Relaxed structures: Y2TaNbO8

In Y2TaNbO8, one O atom in 24 (site 3 of 8) was replaced by N or F. All runs used one cell of 36 atoms, in which the atoms and the lattice relaxed.

Y2TaNbO8 (P1), relaxed in r2SCAN:
36
Lattice="-2.0998 -3.9708 6.8143 4.6424 1.9853 6.8976 -6.742 5.9559 -0.0834" pbc="T T T"
O -5.486 3.971 1.224
Nb -5.85 5.957 1.318
Y -3.081 3.971 1.443
O 0.794 0 3.212
O -2.914 0 3.597
O -2.914 3.97 3.596
Y -5.767 1.985 5.305
Ta -2.995 0 5.424
Y 0.975 0 5.388
Ta -2.995 3.97 5.424
O -3.34 1.985 5.519
O -3.34 5.956 5.519
O -5.036 0 5.815
O -7.903 1.985 5.841
O -5.036 3.97 5.815
O -1.161 0 5.924
O 1.706 1.985 5.898
O -1.161 3.97 5.924
O -3.032 0 7.679
O -5.898 1.985 7.722
O -3.032 3.971 7.679
O 0.844 0 7.805
O 3.71 1.985 7.763
O 0.844 3.971 7.805
O -0.844 -1.985 8.122
O -0.844 1.985 8.122
Nb -1.208 0.001 8.216
Nb -1.208 3.971 8.216
Y 1.561 1.985 8.34
Y -5.181 3.971 8.257
O -1.306 0 10.026
O -1.306 3.97 10.026
O -5.014 3.97 10.411
Y -1.125 0 12.202
Ta 1.648 -1.986 12.321
O 1.302 0 12.416

Y2TaNbO8 (started in P1), relaxed in PBEsol (doubtful: it relaxed to a cell whose proportions differ from the given one's by over 8%):
{"group": "Cm", "cell": {"a": 13.43, "b": 3.963, "c": 7.094, "beta": 106.36}, "sites": [["Nb", "2a", 0.0981, 0, 0.2022], ["O", "2a", 0.0497, 0, 0.8686], ["O", "2a", 0.1228, 0.5, 0.1887], ["O", "2a", 0.1322, 0, 0.4685], ["O", "2a", 0.2404, 0, 0.1387], ["O", "2a", 0.2598, 0.5, 0.86], ["O", "2a", 0.3665, 0.5, 0.5303], ["O", "2a", 0.3784, 0, 0.8131], ["O", "2a", 0.4505, 0.5, 0.1284], ["Ta", "2a", 0.4021, 0.5, 0.7994], ["Y", "2a", 0.1952, 0, 0.7861], ["Y", "2a", 0.3046, 0.5, 0.216]]}

Y2TaNbO8 (P1), relaxed in r2SCAN+rVV10:
36
Lattice="-2.0886 -3.9625 6.7981 4.6376 1.9811 6.8873 -6.7259 5.9433 -0.0894" pbc="T T T"
O -5.474 3.962 1.212
Nb -5.835 5.944 1.307
Y -3.073 3.962 1.438
O 0.792 0 3.207
O -2.902 0 3.585
O -2.902 3.962 3.585
Y -5.747 1.981 5.286
Ta -2.982 0 5.413
Y 0.979 0 5.376
Ta -2.982 3.962 5.413
O -3.325 1.981 5.509
O -3.325 5.943 5.509
O -5.019 0 5.8
O -7.875 1.981 5.824
O -5.019 3.962 5.8
O -1.149 0 5.913
O 1.707 1.981 5.889
O -1.149 3.962 5.913
O -3.021 0 7.658
O -5.875 1.981 7.698
O 3.705 1.981 7.748
O -3.021 3.962 7.658
O 0.85 0 7.788
O 0.851 3.962 7.788
O -0.837 -1.981 8.099
O -0.837 1.981 8.099
Nb -1.197 0.001 8.194
Y -5.162 3.962 8.236
Nb -1.197 3.963 8.194
Y 1.564 1.981 8.325
O -1.296 -0.001 10.005
O -1.296 3.962 10.005
O -4.991 3.962 10.383
Y -1.109 0 12.174
Ta 1.655 -1.982 12.3
O 1.312 0 12.396

Y2TaNbO8 (P1), relaxed in HSE06:
36
Lattice="-2.0941 -3.962 6.792 4.636 1.9812 6.8771 -6.7296 5.9426 -0.085" pbc="T T T"
O -5.475 3.962 1.223
Nb -5.84 5.945 1.313
Y -3.079 3.962 1.438
O 0.795 -0.001 3.194
O -2.899 0 3.586
O -2.899 3.962 3.586
Y -5.755 1.981 5.285
Ta -2.986 -0.001 5.406
Y 0.975 0 5.37
Ta -2.986 3.961 5.406
O -3.34 1.981 5.496
O -3.34 5.943 5.496
O -5.024 0 5.791
O -7.885 1.98 5.823
O -5.024 3.962 5.791
O -1.155 -0.001 5.908
O 1.706 1.981 5.876
O -1.155 3.961 5.908
O -3.021 0 7.656
O -5.891 1.981 7.7
O 3.709 1.981 7.741
O -3.02 3.962 7.656
O 0.839 0 7.785
O 0.839 3.962 7.785
O -0.84 -1.981 8.1
O -0.84 1.981 8.1
Nb -1.204 0.002 8.19
Y -5.173 3.962 8.23
Nb -1.204 3.964 8.19
Y 1.557 1.981 8.315
O -1.299 -0.001 9.986
O -1.299 3.961 9.986
O -4.993 3.962 10.378
Y -1.119 0 12.162
Ta 1.65 -1.981 12.283
O 1.296 0 12.373

N substituting for O (site 3 of 8) in Y2TaNbO8 (P1), 1 in 24, spin-polarized, relaxed in r2SCAN:
36
Lattice="-2.0983 -3.9687 6.8054 4.6931 1.9849 6.9054 -6.7909 5.953 -0.0996" pbc="T T T"
O -5.539 3.972 1.213
Nb -5.886 5.94 1.296
Y -3.121 3.965 1.442
O 0.863 0.041 3.204
O -3.062 0.016 3.571
O -2.951 3.96 3.601
Y -5.802 1.99 5.293
Ta -3.069 0.002 5.4
Y 1.07 0.004 5.385
Ta -2.987 3.97 5.428
O -3.324 1.975 5.539
O -3.311 5.955 5.526
O -5.104 -0.002 5.821
O -7.936 1.993 5.812
O -5.029 3.962 5.804
N -1.144 0.003 5.904
O 1.77 1.997 5.898
O -1.15 3.961 5.909
O -3.068 -0.009 7.716
O -5.93 1.988 7.699
O -3.03 3.971 7.675
O 0.897 0.001 7.819
O 3.766 1.987 7.78
O 0.847 3.967 7.802
O -0.834 -1.972 8.059
O -0.846 1.978 8.07
Nb -1.22 -0.017 8.183
Nb -1.2 3.949 8.207
Y -5.198 3.976 8.243
Y 1.591 1.982 8.331
O -1.261 -0.005 10.018
O -1.289 3.95 10.017
O -5.014 3.968 10.402
Y -1.115 -0.005 12.18
Ta 1.711 -1.982 12.327
O 1.377 0.012 12.429

N substituting for O (site 3 of 8) in Y2TaNbO8 (P1), 1 in 24, spin-polarized, relaxed in PBEsol (doubtful: it relaxed to a cell whose proportions differ from the given one's by over 8%):
36
Lattice="-2.0826 -3.9617 6.767 4.6781 1.9825 6.8733 -6.7607 5.9443 -0.1044" pbc="T T T"
O -5.515 3.963 1.206
Nb -5.856 5.941 1.276
Y -3.116 3.959 1.427
O 0.863 0.048 3.19
O -3.031 0.018 3.549
O -2.935 3.955 3.573
Y -5.762 1.984 5.26
Ta -3.044 0.001 5.383
Y 1.064 0.005 5.364
Ta -2.975 3.966 5.403
O -3.308 1.975 5.512
O -3.297 5.946 5.497
O -5.085 -0.002 5.79
O -7.887 1.988 5.778
O -5.012 3.956 5.772
N -1.13 0.001 5.889
O 1.758 1.994 5.872
O -1.131 3.958 5.88
O -5.893 1.985 7.648
O -3.018 3.967 7.633
O -3.058 -0.005 7.677
O 3.748 1.983 7.743
O 0.908 0.002 7.775
O 0.855 3.96 7.758
O -0.823 -1.97 8.007
O -0.834 1.974 8.016
Nb -1.203 -0.003 8.123
Y -5.177 3.971 8.191
Nb -1.183 3.959 8.152
Y 1.584 1.979 8.29
O -1.231 -0.009 9.963
O -1.268 3.931 9.964
O -4.98 3.962 10.336
Y -1.09 -0.002 12.112
Ta 1.709 -1.982 12.269
O 1.38 0.01 12.368

N substituting for O (site 3 of 8) in Y2TaNbO8 (P1), 1 in 24, spin-polarized, relaxed in r2SCAN+rVV10:
36
Lattice="-2.0821 -3.9567 6.7843 4.689 1.9832 6.8965 -6.776 5.9454 -0.1048" pbc="T T T"
O -5.529 3.966 1.201
Nb -5.872 5.911 1.284
Y -3.115 3.958 1.438
O 0.868 0.047 3.198
O -3.059 0.024 3.56
O -2.94 3.961 3.591
Y -5.776 1.995 5.271
Ta -3.054 0.014 5.389
Y 1.079 0.011 5.371
Ta -2.973 3.975 5.419
O -3.308 1.981 5.531
O -3.294 5.953 5.519
O -5.086 0.006 5.805
O -7.903 2.001 5.793
O -5.012 3.963 5.789
N -1.129 0.022 5.886
O 1.772 2 5.889
O -1.136 3.963 5.899
O -3.055 -0.01 7.69
O -5.904 1.991 7.673
O -3.02 3.965 7.654
O 0.904 0.004 7.8
O 3.76 1.983 7.767
O 0.854 3.962 7.786
O -0.823 -1.965 8.028
O -0.837 1.979 8.042
Nb -1.206 -0.033 8.157
Nb -1.189 3.925 8.184
Y -5.178 3.974 8.22
Y 1.595 1.98 8.316
O -1.243 0.007 9.992
O -1.276 3.947 9.995
O -4.987 3.973 10.373
Y -1.092 0.006 12.147
Ta 1.725 -1.965 12.304
O 1.394 0.022 12.408

N substituting for O (site 3 of 8) in Y2TaNbO8 (P1), 1 in 24, spin-polarized, relaxed in HSE06:
36
Lattice="-2.0881 -3.9461 6.7646 4.6781 2.0021 6.883 -6.7833 5.967 -0.0789" pbc="T T T"
O -5.53 3.981 1.224
Nb -5.88 5.868 1.308
Y -3.118 3.967 1.45
O 0.857 0.032 3.18
O -3.034 0.049 3.559
O -2.939 4.003 3.602
Y -5.789 2.035 5.274
Y 1.076 0.038 5.354
Ta -3.066 0.061 5.381
Ta -2.988 4.032 5.423
O -3.337 2.015 5.514
O -3.319 5.999 5.517
O -5.093 0.038 5.789
O -7.918 2.05 5.805
O -5.027 4.006 5.789
N -1.133 0.077 5.886
O 1.76 2.029 5.875
O -1.153 4.004 5.906
O -3.058 -0.011 7.676
O -5.925 2.018 7.683
O -3.028 3.979 7.655
O 0.885 0.017 7.799
O 3.754 1.986 7.751
O 0.834 3.988 7.791
O -0.832 -1.951 8.035
O -0.846 2.006 8.053
Nb -1.216 -0.076 8.153
Nb -1.202 3.891 8.184
Y -5.193 4.003 8.223
Y 1.581 1.997 8.302
O -1.267 0.045 9.97
O -1.292 3.984 9.98
O -5.002 4.035 10.376
Y -1.113 0.053 12.128
Ta 1.708 -1.905 12.274
O 1.364 0.069 12.369

F substituting for O (site 3 of 8) in Y2TaNbO8 (P1), 1 in 24, relaxed in r2SCAN:
36
Lattice="-2.1371 -3.9908 6.8318 4.6036 1.993 6.8766 -6.7389 5.9817 -0.0482" pbc="T T T"
O -5.448 3.988 1.221
Nb -5.809 5.984 1.358
Y -3.048 3.992 1.488
O 0.761 0.004 3.229
O -2.943 -0.023 3.643
O -2.933 3.98 3.627
Y -5.84 2.031 5.332
Y 1.048 -0.003 5.355
Y 0.903 3.947 5.425
Ta -3.2 -0.004 5.462
O -3.384 1.985 5.543
Ta -3.032 3.974 5.467
O -3.377 5.979 5.529
O -5.123 0.001 5.782
F -1.156 -0.003 5.81
O -5.07 3.987 5.846
O -7.94 2.015 5.886
O 1.665 1.985 5.907
O -1.199 3.961 5.946
O -3.013 0.003 7.577
O 3.677 1.977 7.736
O -3.064 3.998 7.688
O 0.793 -0.003 7.789
O -5.894 1.988 7.762
O 0.852 3.99 7.817
O -0.889 -1.995 8.097
O -0.883 1.992 8.109
Nb -1.208 3.991 8.243
Nb -1.194 -0.001 8.32
Y -5.199 3.985 8.298
Y 1.545 1.988 8.354
O -1.449 -0.011 10.101
O -1.373 3.998 10.06
O -5.115 4.005 10.458
Ta 1.566 -1.988 12.344
O 1.209 0.002 12.44

F substituting for O (site 3 of 8) in Y2TaNbO8 (P1), 1 in 24, relaxed in PBEsol (doubtful: it relaxed to a cell whose proportions differ from the given one's by over 8%):
36
Lattice="-2.1215 -3.9842 6.8003 4.5846 1.9902 6.8496 -6.7042 5.9722 -0.0523" pbc="T T T"
O -5.42 3.982 1.21
Nb -5.771 5.976 1.341
Y -3.042 3.986 1.474
O 0.771 0.004 3.216
O -2.928 -0.023 3.616
O -2.912 3.975 3.602
Y 1.053 -0.003 5.333
Y -5.798 2.028 5.307
Ta -3.186 -0.004 5.437
Y 0.91 3.941 5.407
Ta -3.019 3.967 5.445
O -3.369 1.983 5.518
O -3.358 5.97 5.506
O -5.108 0.001 5.762
F -1.143 -0.001 5.78
O -5.05 3.982 5.822
O -7.887 2.015 5.862
O 1.651 1.981 5.889
O -1.182 3.951 5.926
O -2.994 0.003 7.547
O 0.798 -0.003 7.748
O -5.852 1.987 7.719
O 3.659 1.973 7.707
O -3.048 3.993 7.655
O 0.858 3.982 7.78
O -0.883 -1.989 8.061
O -0.876 1.987 8.073
Nb -1.19 3.986 8.2
Nb -1.178 0.001 8.28
Y 1.533 1.984 8.313
Y -5.176 3.98 8.255
O -1.349 3.992 10.016
O -1.419 -0.011 10.061
O -5.079 3.999 10.403
Ta 1.56 -1.984 12.296
O 1.206 0.001 12.391

F substituting for O (site 3 of 8) in Y2TaNbO8 (P1), 1 in 24, relaxed in r2SCAN+rVV10:
36
Lattice="-2.1301 -3.9802 6.8155 4.5926 1.9913 6.8634 -6.7215 5.97 -0.047" pbc="T T T"
O -5.434 3.981 1.215
Nb -5.793 5.969 1.354
Y -3.037 3.984 1.485
O 0.753 0.004 3.223
O -2.924 -0.02 3.634
O -2.924 3.977 3.619
Y 1.042 0 5.344
Y -5.823 2.031 5.32
Y 0.903 3.942 5.413
Ta -3.191 0.001 5.452
O -3.374 1.985 5.534
Ta -3.024 3.972 5.459
O -3.366 5.971 5.522
O -5.112 0.004 5.77
F -1.151 0.002 5.806
O -5.059 3.984 5.836
O -7.916 2.014 5.876
O 1.659 1.984 5.899
O -1.192 3.956 5.938
O -3.008 0.005 7.561
O -5.874 1.987 7.744
O 3.666 1.973 7.719
O -3.058 3.992 7.671
O 0.796 0 7.77
O 0.854 3.984 7.801
O -0.887 -1.988 8.072
O -0.88 1.99 8.086
Nb -1.202 3.982 8.224
Nb -1.189 -0.001 8.3
Y 1.543 1.986 8.338
Y -5.183 3.98 8.281
O -1.369 3.99 10.04
O -1.448 -0.01 10.08
O -5.103 4.005 10.435
Ta 1.562 -1.978 12.32
O 1.209 0.007 12.419

F substituting for O (site 3 of 8) in Y2TaNbO8 (P1), 1 in 24, relaxed in HSE06:
36
Lattice="-2.1329 -3.9761 6.8099 4.6002 1.989 6.8582 -6.7327 5.9646 -0.0474" pbc="T T T"
O -5.45 3.976 1.212
Nb -5.799 5.961 1.357
Y -3.047 3.98 1.486
O 0.761 -0.003 3.215
O -2.941 -0.016 3.632
O -2.923 3.973 3.621
Y 1.053 0.001 5.334
Y -5.834 2.03 5.312
Ta -3.192 0.002 5.446
Y 0.901 3.939 5.41
O -3.389 1.981 5.521
Ta -3.024 3.968 5.456
O -3.378 5.966 5.512
O -5.114 0.005 5.757
F -1.15 0.001 5.777
O -5.062 3.98 5.826
O -7.927 2.015 5.869
O 1.668 1.983 5.888
O -1.196 3.948 5.933
O -3.004 0.006 7.55
O -5.891 1.985 7.747
O 3.68 1.975 7.713
O -3.057 3.986 7.664
O 0.789 0.001 7.777
O 0.845 3.98 7.803
O -0.886 -1.987 8.077
O -0.881 1.988 8.093
Nb -1.205 3.976 8.223
Nb -1.189 -0.004 8.303
Y 1.548 1.985 8.328
Y -5.19 3.976 8.277
O -1.379 3.992 10.027
O -1.46 -0.015 10.07
O -5.097 4 10.433
Ta 1.573 -1.975 12.313
O 1.202 0.011 12.399
